TiTaRu2Al2 (Pmm2)

The starting structure is that of TiAl2 (Cmmm), with 1/2 of the Ti replaced by Ta and 1/2 of the Al replaced by Ru in one ordered arrangement.

How was it computed?
We optimised the atoms and lattice with plane-wave PBEsol in VASP, keeping the symmetry. For comparison we relaxed it with the machine-learned potential PET-OMat-S.

Computing times, on virtual CPUs of a shared server
Method | k-points | One run
PBEsol (VASP) | 10×7×3 | 2.6 min on 6 CPUs
PET-OMat-S | n/a | under 1 s on 1 CPU
One run is the wall time to compute the 12-atom cell from scratch, at fixed geometry with those k-points, plus any analysis of its bands, orbitals and charges, which differs between methods.

The density of states is a broadened average over interpolated bands, and can be 20% or more from the value at the Fermi level itself.

Where are the atoms?
Orthorhombic, Pmm2 (No. 25), with a = 3.085 Å, b = 4.319 Å, c = 13.284 Å
Al 1b (0, 1/2, 0.0078), 1d (1/2, 1/2, 0.8415), 1d (1/2, 1/2, 0.4976), 1b (0, 1/2, 0.6761)
Ti 1a (0, 0, 0.8376), 1a (0, 0, 0.1550)
Ru 1c (1/2, 0, 0.0012), 1d (1/2, 1/2, 0.1675), 1a (0, 0, 0.4909), 1b (0, 1/2, 0.3313)
Ta 1c (1/2, 0, 0.3318), 1c (1/2, 0, 0.6617)

What does the calculation predict?
Formation energy (eV/atom): PBEsol gives −0.419, PET-OMat-S gives −0.442
Bulk modulus (GPa): PET-OMat-S gives 176
Density of states within 0.4 eV of E_F (states/eV per atom): PBEsol gives 0.53

What is known of its stability?
At 0 K, PET-OMat-S finds it unstable, with imaginary vibration in a supercell of 48 atoms (down to 42i cm⁻¹).